Relaxed structures: In2HgTe2

In In2HgTe2, every Hg atom was replaced by Zn or Cd. Each began in the structure of In2HgTe2, and the atoms and the lattice relaxed within its symmetry.

In2ZnTe2 (P21/m), relaxed in r2SCAN (VASP):
{"group": "P2_1/m", "cell": {"a": 6.621, "b": 4.261, "c": 10.424, "beta": 97.73}, "sites": [["In", "2e", 0.2276, 0.25, 0.1813], ["In", "2e", 0.2392, 0.25, 0.609], ["Te", "2e", 0.2259, 0.75, 0.3885], ["Te", "2e", 0.3326, 0.75, 0.8104], ["Zn", "2e", 0.111, 0.75, 0.0072]]}
